Relaxed structures: Mo7CrN8

In Mo7CrN8, every Mo atom was replaced by Ti, Nb, Ta or W. Each began in the structure of Mo7CrN8, and the atoms and the lattice relaxed within its symmetry.

Mo7CrN8 (P3m1), relaxed in rSCAN (VASP):
{"group": "P3m1", "cell": {"a": 5.703, "c": 5.574}, "sites": [["Cr", "1a", 0, 0, 0.4817], ["Mo", "1a", 0, 0, 0.986], ["Mo", "3d", 0.0258, 0.5129, 0.9935], ["Mo", "3d", 0.514, 0.0279, 0.4926], ["N", "1b", "1/3", "2/3", 0.7183], ["N", "1c", "2/3", "1/3", 0.2181], ["N", "3d", 0.1645, 0.329, 0.2545], ["N", "3d", 0.3278, 0.1639, 0.7427]]}

W7CrN8 (P3m1), relaxed in rSCAN (VASP):
{"group": "P3m1", "cell": {"a": 5.677, "c": 5.654}, "sites": [["Cr", "1a", 0, 0, 0.4868], ["N", "1b", "1/3", "2/3", 0.7128], ["N", "1c", "2/3", "1/3", 0.2142], ["N", "3d", 0.1658, 0.3316, 0.2561], ["N", "3d", 0.3307, 0.1654, 0.7448], ["W", "1a", 0, 0, 0.9902], ["W", "3d", 0.0234, 0.5117, 0.9918], ["W", "3d", 0.5138, 0.0276, 0.4906]]}

Nb7CrN8 (P-3m1), held on the lattice of Mo7CrN8, relaxed in PBEsol (Quantum ESPRESSO):
{"group": "P-3m1", "cell": {"a": 5.646, "c": 5.561}, "sites": [["Cr", "1a", 0, 0, 0], ["N", "2d", "1/3", "2/3", 0.249], ["N", "6i", 0.1623, 0.3245, 0.7572], ["Nb", "1b", 0, 0, 0.5], ["Nb", "3e", 0, 0.5, 0], ["Nb", "3f", 0, 0.5, 0.5]]}
